Relaxed structures: SnSiO4

Films of SnSiO4 with (010) faces were cut to different thicknesses. Each has the bulk's composition, and bare surfaces. Indices refer to the conventional cell of the ordered crystal (Cmmm). On the tetragonal axes of the simpler crystal in which Si and Sn aren't told apart, (010) is of the type {110}. The in-plane lattice was held at the bulk's, and all atoms relaxed.

The (010) surface of SnSiO4 (Cmmm), 6.4 Å film, relaxed in r2SCAN (VASP):
12
Lattice="2.9503 0 0 0 6.2545 0 0 0 18.4916" pbc="T T F"
O 0 0 6.349
Si 1.475 0 7.246
O 1.475 1.819 7.405
O 1.475 4.436 7.405
Sn 0 3.127 7.871
O 0 0 8.649
O 0 3.127 9.843
Sn 0 0 10.62
O 1.475 1.309 11.086
O 1.475 4.946 11.086
Si 1.475 3.127 11.246
O 0 3.127 12.142

The (010) surface of SnSiO4 (Cmmm), 9.7 Å film, relaxed in r2SCAN (VASP):
18
Lattice="2.9503 0 0 0 6.2545 0 0 0 21.7096" pbc="T T F"
O 0 0 6.477
Si 1.475 0 7.411
O 1.475 1.824 7.42
O 1.475 4.43 7.42
Sn 0 3.127 7.739
O 0 0 8.776
O 0 3.127 9.724
Sn 0 0 10.855
O 1.475 1.408 10.855
Si 1.475 3.127 10.855
O 1.475 4.846 10.855
O 0 3.127 11.986
O 0 0 12.933
Sn 0 3.127 13.971
Si 1.475 0 14.299
O 1.475 1.824 14.289
O 1.475 4.43 14.289
O 0 0 15.232

The (010) surface of SnSiO4 (Cmmm), 12.9 Å film, relaxed in r2SCAN (VASP):
24
Lattice="2.9503 0 0 0 6.2545 0 0 0 24.9276" pbc="T T F"
O 0 0 6.415
Si 1.475 0 7.338
O 1.475 1.825 7.418
O 1.475 4.43 7.418
Sn 0 3.127 7.801
O 0 0 8.708
O 0 3.127 9.785
Sn 0 0 10.738
O 1.475 1.385 10.88
O 1.475 4.869 10.88
Si 1.475 3.127 10.981
O 0 3.127 12.067
O 0 0 12.861
Si 1.475 0 13.947
O 1.475 1.742 14.048
O 1.475 4.513 14.048
Sn 0 3.127 14.19
O 0 0 15.143
O 0 3.127 16.219
Sn 0 0 17.127
O 1.475 1.302 17.509
O 1.475 4.952 17.509
Si 1.475 3.127 17.59
O 0 3.127 18.513

The (010) surface of SnSiO4 (Cmmm), 16.1 Å film, relaxed in r2SCAN (VASP):
30
Lattice="2.9503 0 0 0 6.2545 0 0 0 28.1456" pbc="T T F"
O 0 0 6.444
Si 1.475 0 7.371
O 1.475 1.824 7.418
O 1.475 4.43 7.418
Sn 0 3.127 7.77
O 0 0 8.742
O 0 3.127 9.754
Sn 0 0 10.793
O 1.475 1.391 10.874
Si 1.475 3.127 10.926
O 1.475 4.864 10.874
O 0 3.127 12.017
O 0 0 12.918
Si 1.475 0 14.073
O 1.475 1.759 14.073
Sn 0 3.127 14.073
O 1.475 4.495 14.073
O 0 0 15.227
O 0 3.127 16.129
Si 1.475 3.127 17.22
O 1.475 1.391 17.271
O 1.475 4.864 17.271
Sn 0 0 17.353
O 0 3.127 18.392
O 0 0 19.404
Sn 0 3.127 20.375
O 1.475 1.824 20.728
O 1.475 4.43 20.728
Si 1.475 0 20.775
O 0 0 21.701
